Relaxed structures: Sn3MgO4

Shear strain was applied to Sn3MgO4 between [010] and [100]. The strain is the decrease of the right angle between them, in hundredths of a radian. Indices refer to the conventional cell of the ordered crystal (Amm2). Only the atoms relaxed in the strained cells.

Sn3MgO4 (Amm2), relaxed in optB88-vdW (VASP):
{"group": "Amm2", "cell": {"a": 3.902, "b": 7.612, "c": 9.739}, "sites": [["Mg", "2a", 0, 0, 0.7032], ["O", "2b", 0.5, 0, 0.2241], ["O", "2b", 0.5, 0, 0.7561], ["O", "4d", 0, 0.2423, 0.2428], ["Sn", "2a", 0, 0, 0.114], ["Sn", "4e", 0.5, 0.2376, 0.3584]]}

Sn3MgO4 (Amm2), relaxed in LDA (SIESTA):
{"group": "Amm2", "cell": {"a": 3.873, "b": 7.503, "c": 9.298}, "sites": [["Mg", "2a", 0, 0, 0.6947], ["O", "2b", 0.5, 0, 0.2249], ["O", "2b", 0.5, 0, 0.7526], ["O", "4d", 0, 0.2418, 0.2449], ["Sn", "2a", 0, 0, 0.1102], ["Sn", "4e", 0.5, 0.2403, 0.3639]]}

Sn3MgO4 (Amm2), +1.5% shear strain between [010] and [100], relaxed in r2SCAN+rVV10 (our DFT code):
{"group": "C2", "cell": {"a": 7.485, "b": 9.534, "c": 3.831, "beta": 90.86}, "sites": [["Mg", "2a", 0, 0.3034, 0], ["O", "2b", 0, 0.2414, 0.5], ["O", "2b", 0, 0.7757, 0.5], ["O", "4c", 0.2408, 0.7562, 0.9999], ["Sn", "2a", 0, 0.8863, 0], ["Sn", "4c", 0.2384, 0.6403, 0.4981]]}

Sn3MgO4 (Amm2), +1.5% shear strain between [010] and [100], relaxed in rVV10 (our DFT code):
{"group": "C2", "cell": {"a": 7.697, "b": 9.815, "c": 3.916, "beta": 90.86}, "sites": [["Mg", "2a", 0, 0.2978, 0], ["O", "2b", 0, 0.2438, 0.5], ["O", "2b", 0, 0.7739, 0.5], ["O", "4c", 0.2436, 0.7578, 0.9997], ["Sn", "2a", 0, 0.8849, 0], ["Sn", "4c", 0.2385, 0.642, 0.4978]]}

Sn3MgO4 (Amm2), +1.5% shear strain between [010] and [100], relaxed in optB88-vdW (VASP):
{"group": "C2", "cell": {"a": 7.618, "b": 9.742, "c": 3.899, "beta": 90.86}, "sites": [["Mg", "2a", 0, 0.2968, 0], ["O", "2b", 0, 0.2437, 0.5], ["O", "2b", 0, 0.7757, 0.5], ["O", "4c", 0.2424, 0.7574, 0.9998], ["Sn", "2a", 0, 0.886, 0], ["Sn", "4c", 0.2376, 0.6416, 0.4978]]}

Sn3MgO4 (Amm2), +3% shear strain between [010] and [100], relaxed in r2SCAN+rVV10 (our DFT code):
{"group": "C2", "cell": {"a": 7.486, "b": 9.534, "c": 3.831, "beta": 91.72}, "sites": [["Mg", "2a", 0, 0.3035, 0], ["O", "2b", 0, 0.2414, 0.5], ["O", "2b", 0, 0.7757, 0.5], ["O", "4c", 0.2408, 0.7562, 0.9998], ["Sn", "2a", 0, 0.8863, 0], ["Sn", "4c", 0.2384, 0.6403, 0.4962]]}

Sn3MgO4 (Amm2), +3% shear strain between [010] and [100], relaxed in rVV10 (our DFT code):
{"group": "C2", "cell": {"a": 7.697, "b": 9.815, "c": 3.916, "beta": 91.72}, "sites": [["Mg", "2a", 0, 0.2978, 0], ["O", "2b", 0, 0.2436, 0.5], ["O", "2b", 0, 0.774, 0.5], ["O", "4c", 0.2436, 0.7579, 0.9995], ["Sn", "2a", 0, 0.885, 0], ["Sn", "4c", 0.2384, 0.642, 0.4957]]}

Sn3MgO4 (Amm2), +3% shear strain between [010] and [100], relaxed in optB88-vdW (VASP):
{"group": "C2", "cell": {"a": 7.618, "b": 9.742, "c": 3.899, "beta": 91.72}, "sites": [["Mg", "2a", 0, 0.2968, 0], ["O", "2b", 0, 0.2435, 0.5], ["O", "2b", 0, 0.7758, 0.5], ["O", "4c", 0.2423, 0.7574, 0.9996], ["Sn", "2a", 0, 0.8861, 0], ["Sn", "4c", 0.2375, 0.6416, 0.4957]]}

Sn3MgO4 (Amm2), +4.5% shear strain between [010] and [100], relaxed in r2SCAN+rVV10 (our DFT code):
{"group": "C2", "cell": {"a": 7.487, "b": 9.534, "c": 3.832, "beta": 92.58}, "sites": [["Mg", "2a", 0, 0.3035, 0], ["O", "2b", 0, 0.2411, 0.5], ["O", "2b", 0, 0.7759, 0.5], ["O", "4c", 0.2408, 0.7562, 0.9998], ["Sn", "2a", 0, 0.8864, 0], ["Sn", "4c", 0.2382, 0.6403, 0.4942]]}

Sn3MgO4 (Amm2), +4.5% shear strain between [010] and [100], relaxed in rVV10 (our DFT code):
{"group": "C2", "cell": {"a": 7.698, "b": 9.815, "c": 3.916, "beta": 92.58}, "sites": [["Mg", "2a", 0, 0.2977, 0], ["O", "2b", 0, 0.2432, 0.5], ["O", "2b", 0, 0.7742, 0.5], ["O", "4c", 0.2436, 0.7579, 0.9992], ["Sn", "2a", 0, 0.8851, 0], ["Sn", "4c", 0.2382, 0.6419, 0.4934]]}

Sn3MgO4 (Amm2), +4.5% shear strain between [010] and [100], relaxed in optB88-vdW (VASP):
{"group": "C2", "cell": {"a": 7.619, "b": 9.742, "c": 3.9, "beta": 92.58}, "sites": [["Mg", "2a", 0, 0.2967, 0], ["O", "2b", 0, 0.2431, 0.5], ["O", "2b", 0, 0.776, 0.5], ["O", "4c", 0.2423, 0.7574, 0.9995], ["Sn", "2a", 0, 0.8862, 0], ["Sn", "4c", 0.2373, 0.6415, 0.4934]]}

Sn3MgO4 (Amm2), +4.5% shear strain between [010] and [100], relaxed in LDA (SIESTA):
{"group": "C2", "cell": {"a": 7.506, "b": 9.301, "c": 3.874, "beta": 92.58}, "sites": [["Mg", "2a", 0, 0.3053, 0], ["O", "2b", 0, 0.2469, 0.5], ["O", "2b", 0, 0.7754, 0.5], ["O", "4c", 0.2418, 0.7551, 0.9991], ["Sn", "2a", 0, 0.89, 0], ["Sn", "4c", 0.2399, 0.6361, 0.4948]]}
